Computed properties of Na2RhSbSe4 (P2/m)

Na2RhSbSe4 was derived from NaRhSe2 (R-3m) by making a 1 + 1 superlattice of Rh and Sb (10-10) planes (on the ordered crystal's own axes).

Our DFT code relaxed the cell in r2SCAN, with our DFT code's soft PAW datasets, plane waves to 500 eV, Gaussian smearing of 0.02 eV. A copy was also relaxed with PBEsol (our DFT code), the machine-learned potential PET-OMat-S and BEEF-vdW (VASP).

Computing times, on virtual CPUs of a shared AMD EPYC server
Method | k-points | One run
r2SCAN (our DFT code) | 6×4×4 | 67 s on 1 CPU
r2SCAN (VASP) | 6×4×4 | not given
PBEsol (our DFT code) | 6×4×4 | 36 s on 1 CPU
BEEF-vdW (VASP) | 6×4×4 | not given
LAK (VASP) | 6×4×4 | not given
PET-OMat-S | n/a | under 1 s on 1 CPU
PBEsol+DMFT (w2dynamics) | 10×6×6 | not given
One run is the wall time to compute the 8-atom cell from scratch, at fixed geometry with those k-points, plus any analysis of its bands, orbitals and charges, which differs between methods. DMFT's k-points and times are for primitive cells, which can have fewer atoms, and one run covers its bands and all the iterations of its loop.

BEEF-vdW is a GGA with nonlocal correlation for dispersion forces, fitted with surface chemistry in mind.

Monoclinic, P2/m (No. 10), with a = 6.778 Å, b = 3.929 Å, c = 7.293 Å, β = 108.1°
Na 1a (0, 0, 0), 1e (1/2, 1/2, 0)
Se 2m (0.203, 0, 0.701), 2n (0.229, 1/2, 0.277)
Sb 1g (1/2, 0, 1/2)
Rh 1f (0, 1/2, 1/2)

Na has 6 Se at 2.90 to 3.15 Å; Sb has 6 Se at 2.83 to 2.84 Å; Rh has 6 Se at 2.57 to 2.58 Å.

Property | Method and value
Formation energy (eV/atom) | r2SCAN gives −0.703, PBEsol gives −0.588, PET-OMat-S gives −0.592, BEEF-vdW gives −0.594
Volume per atom (Å³) | r2SCAN gives 23.07, PBEsol gives 22.64, PET-OMat-S gives 23.90, BEEF-vdW gives 23.90
Bulk modulus (GPa) | PBEsol gives 45, PET-OMat-S gives 41
Shear modulus (GPa) | PBEsol gives 22, PET-OMat-S gives 22
Debye temperature from elasticity (K) | PBEsol gives 235, PET-OMat-S gives 237

It has no band gap in r2SCAN. Dynamical mean-field theory (PBEsol+DMFT in w2dynamics; U = 4.5 eV and J = 0.67 eV on Rh d; a static U of 2 eV on Sb p and 3 eV on Se p) describes the paramagnet at 600 K. Such results depend on U and J, and some true Mott insulators stay metals. The paramagnet is a Fermi liquid. It has a mass enhancement of 1.0 and no large unscreened d moment.

At 0 K, PBEsol finds no imaginary vibration at the zone centre.